Computed properties of Ru2RhNi (P2/m)

This crystal was modelled from Ru2RhCo (P2/m; itself made from Rh by substitution) by replacing Co by Ni.

How was it computed?
VASP relaxed the cell in PBE, with PBE PAW potentials (Ni, Ru_pv, Rh_pv), a 450 eV cutoff, Gaussian smearing of 0.1 eV. A copy was also relaxed with the machine-learned potential MACE-MPA-0.

Computing times, on virtual CPUs of a shared server
Method | k-points | One run
PBE (VASP) | 9×14×9 | 2.5 min on 2 CPUs
MACE-MPA-0 | n/a | under 1 s on 1 CPU
One run is the wall time to compute the 4-atom cell from scratch, at fixed geometry with those k-points, plus any analysis of its bands, orbitals and charges, which differs between methods.

The properties listed below are for a state with no moment on Ni. The plasma energy is the unscreened one, from the bands' slopes on the Fermi surface, which was sampled on a fine grid of its own, and not on the k-mesh. It is not the plasmon's energy, which is shifted by transitions between bands. Among metals that have been measured, Drude fits to optical data mostly come within 10% of such values for simple and noble metals. They are up to about 40% lower for transition metals and their compounds, and lower still for strongly correlated ones. The mean over directions is a root mean square. The product ρλ of resistivity and mean free path follows from the Fermi surface alone, which was sampled on a fine grid of its own, and not on the k-mesh. It assumes one mean free path λ for all electrons, and gives neither ρ nor λ by itself. The smaller it is, the less resistivity a thin film's or wire's surfaces add. As a guide to real films it is rough: among metals that have been measured, fits to resistivity against thickness match it for some, and are larger for most, at times tenfold. The mean over directions is a harmonic one.

Where are the atoms?
data_Ru2RhNi
_symmetry_space_group_name_H-M 'P2/m'
_symmetry_Int_Tables_number 10
_cell_length_a 4.571
_cell_length_b 2.67
_cell_length_c 4.598
_cell_angle_alpha 90
_cell_angle_beta 109.21
_cell_angle_gamma 90
loop_
_atom_site_label
_atom_site_fract_x
_atom_site_fract_y
_atom_site_fract_z
Ni1 0.5 0.5 0
Ru1 0 0.5 0.5
Ru2 0.5 0 0.5
Rh1 0 0 0

What is known of its stability?
At 0 K, MACE-MPA-0 finds no imaginary vibration in a supercell of 64 atoms. In PBE it is unstable against its elements.

What does the calculation predict?
Property | Method and value
Formation energy (eV/atom) | PBE gives 0.133, MACE-MPA-0 gives 0.141
Volume per atom (Å³) | PBE gives 13.25, MACE-MPA-0 gives 13.40
Drude plasma energy (mean over directions), in eV | PBE gives 7.01
Resistivity times mean free path, ρλ (mean over directions), in 10⁻¹⁶ Ω m² | PBE gives 4.83

It has no band gap in PBE, and the states at the Fermi level are mainly Ru d, Ni d and Rh d.